Ni2AgSn (P63/mmc)

Ni2AgSn was modelled from Ni2InSn (P63/mmc) by replacing In by Ag.

Our DFT code relaxed the cell in r2SCAN, with our DFT code's soft PAW datasets, plane waves to 500 eV, Gaussian smearing of 0.1 eV. A copy was also relaxed with the hybrid HSE06 (our DFT code) and PBEsol (our DFT code).

Computing times, on virtual CPUs of a shared AMD EPYC server
Method | k-points | One run
r2SCAN (our DFT code) | 10×10×5 | 42 s on 1 CPU
PBEsol (our DFT code) | 10×10×5 | 23 s on 1 CPU
LAK (VASP) | 10×10×5 | not given
HSEsol (our DFT code) | 8×8×4 | 35 s on 6 CPUs
HSE06 (our DFT code) | 8×8×4 | 41 s on 6 CPUs
PBEsol+DMFT (w2dynamics) | 12×12×6 | not given
One run is the wall time to compute the 8-atom cell from scratch, at fixed geometry with those k-points, plus any analysis of its bands, orbitals and charges, which differs between methods. DMFT's k-points and times are for primitive cells, which can have fewer atoms, and one run covers its bands and all the iterations of its loop.

The properties listed below are for a state with no moment on Ni. The resistivity is only the part that phonons cause in a perfect, ordered crystal, by the Boltzmann equation with harmonic phonons and no thermal expansion. In tests, half of 74 compounds measured 1.1 to 2 times r2SCAN's value, or 1.2 to 2.1 times PBEsol's, in part from their defects. A quarter measured more, carbides often several times as much, and a few about a third less than was computed. The mean over directions is the inverse of the mean conductivity, and is near a polycrystal's value. HSE06 tends to make a metal's bands too wide and its moments too large, so a GGA is often nearer to measurement.

{"space_group": "P63/mmc (No. 194)", "abc_angstrom": [4.235, 4.235, 7.804], "angles": [90, 90, 120], "sites": [["Ni", "4f", 0.6667, 0.3333, 0.0892], ["Ag", "2c", 0.3333, 0.6667, 0.25], ["Sn", "2a", 0, 0, 0]]}

Formation energy (eV/atom): r2SCAN gives 0.064, HSE06 gives 0.017, PBEsol gives −0.027
Volume per atom (Å³): r2SCAN gives 15.15, HSE06 gives 15.23, PBEsol gives 14.86
Resistivity from phonons at 300 K (mean over directions), in μΩ cm: r2SCAN gives 9.66, PBEsol gives 9.05
Bulk modulus (GPa): PBEsol gives 142

It has no band gap in r2SCAN, and the states at the Fermi level are mainly Ni d. It has none in HSEsol or HSE06 either. Dynamical mean-field theory (PBEsol+DMFT in w2dynamics; U = 8.5 eV and J = 0.93 eV on Ni d) describes the paramagnet at 600 K. Such results depend on U and J. The paramagnet is a Fermi liquid. It has a mass enhancement of 1.4 and no large unscreened d moment.

At 0 K, r2SCAN finds no imaginary vibration in a supercell of 256 atoms. In r2SCAN it is unstable against its elements.